Relaxed structures: Mg2ZrTiO6

In Mg2ZrTiO6, every Ti atom was replaced by Si or Ge. Each began in the structure of Mg2ZrTiO6, and the atoms and the lattice relaxed within its symmetry.

Mg2ZrSiO6 (Pmm2), held on the lattice of Mg2ZrTiO6, relaxed in PBEsol (GPAW):
{"group": "Pmm2", "cell": {"a": 3.804, "b": 7.565, "c": 4.564}, "sites": [["Mg", "2g", 0, 0.2798, 0.7544], ["O", "1a", 0, 0, 0.5933], ["O", "1b", 0, 0.5, 0.5055], ["O", "1c", 0.5, 0, 0.0302], ["O", "1d", 0.5, 0.5, 0.0474], ["O", "2h", 0.5, 0.2825, 0.5457], ["Si", "1d", 0.5, 0.5, 0.4035], ["Zr", "1c", 0.5, 0, 0.4394]]}
